Computed properties of MnVP2 (Pmn21)

The starting structure is that of MnP (Pnma), with 1/2 of the Mn replaced by V in one ordered arrangement.

How was it computed?
PBEsol: plane-wave DFT (Quantum ESPRESSO), gave the structure
MACE-MPA-0: machine-learned potential, relaxed for itself

Computing times, on virtual CPUs of a shared server
Method | k-points | One run
PBEsol (Quantum ESPRESSO) | 12×7×6 | 91 s on 8 CPUs
MACE-MPA-0 | n/a | under 1 s on 1 CPU
One run is the wall time to compute the 8-atom cell from scratch, at fixed geometry with those k-points, plus any analysis of its bands, orbitals and charges, which differs between methods.

The density of states is a broadened average over interpolated bands, and can be 20% or more from the value at the Fermi level itself. The properties listed below are for a state with no moment on Mn. The formation energy's elemental references include antiferromagnetic fcc Mn and orthorhombic P.

Where are the atoms?
data_MnVP2
_symmetry_space_group_name_H-M 'Pmn21'
_symmetry_Int_Tables_number 31
_cell_length_a 3.072
_cell_length_b 5.277
_cell_length_c 5.93
_cell_angle_alpha 90
_cell_angle_beta 90
_cell_angle_gamma 90
loop_
_atom_site_label
_atom_site_fract_x
_atom_site_fract_y
_atom_site_fract_z
P1 0 0.9391 0.4329
P2 0 0.4234 0.0654
V1 0 0.2637 0.6899
Mn1 0 0.7551 0.8118

What does the calculation predict?
Property | Method and value
Formation energy (eV/atom) | PBEsol gives −0.787, MACE-MPA-0 gives −0.656
Volume per atom (Å³) | PBEsol gives 12.02, MACE-MPA-0 gives 12.66
Bulk modulus (GPa) | MACE-MPA-0 gives 107
Density of states at E_F (states/eV per atom) | PBEsol gives 0.74

It has no band gap in PBEsol, and the states at the Fermi level are mainly Mn d and V d.

What is known of its stability?
At 0 K, MACE-MPA-0 finds no imaginary vibration in a supercell of 32 atoms.